Monoclinic TaNbW2Ge2Si6 from first principles

TaNbW2Ge2Si6 was built from NbWGeSi3 (Cm; itself made from WSi2 by substitution) by making a 1 + 1 superlattice of Nb and Ta (010) planes (on the ordered crystal's own axes).

The geometry is from r2SCAN (VASP, 500 eV cutoff) under symmetry constraints. Values from PBEsol (Quantum ESPRESSO) and the machine-learned potential PET-MAD-S 1.6 follow a separate relaxation.

Computing times, on virtual CPUs of a shared server
Method | k-points | One run
r2SCAN (VASP) | 10×5×4 | not given
r2SCAN (GPAW) | 10×5×4 | 3.8 min on 8 CPUs
PBEsol (Quantum ESPRESSO) | 10×5×4 | not given
MS2 (GPAW) | 10×5×4 | 3.4 min on 8 CPUs
PET-MAD-S 1.6 | n/a | under 1 s on 1 CPU
One run is the wall time to compute the 12-atom cell from scratch, at fixed geometry with those k-points, plus any analysis of its bands, orbitals and charges, which differs between methods.

The density of states is a broadened average over interpolated bands, and can be 20% or more from the value at the Fermi level itself.

Property | Method and value
Formation energy (eV/atom) | r2SCAN gives −0.269, PBEsol gives −0.413, PET-MAD-S 1.6 gives −0.269
Volume per atom (Å³) | r2SCAN gives 14.37, PBEsol gives 14.23, PET-MAD-S 1.6 gives 14.29
Bulk modulus (GPa) | PET-MAD-S 1.6 gives 169
Density of states within 0.4 eV of E_F (states/eV per atom) | r2SCAN gives 0.24, PBEsol gives 0.25

It has no band gap in r2SCAN, and the states at the Fermi level are mainly W d, Nb d and Ta d.

At 0 K, PET-MAD-S 1.6 finds no imaginary vibration in a supercell of 24 atoms.

The crystal is monoclinic (Pm). Its primitive cell in POSCAR format:
TaNbW2Ge2Si6
1.0
0 0 3.2655
6.5565 -0.0004 0
-3.2483 8.0536 0
Si Ge Ta Nb W
6 2 1 1 2
Direct
0 0.6579 0.3345
0.5 0.6575 0.8342
0 0.335 0.6648
0.5 0.3357 0.1653
0 0.178 0.3361
0.5 0.1784 0.836
0 0.8312 0.667
0.5 0.8308 0.1675
0 0.0025 0.9993
0.5 0.0023 0.4993
0 0.4953 0.998
0.5 0.4953 0.4979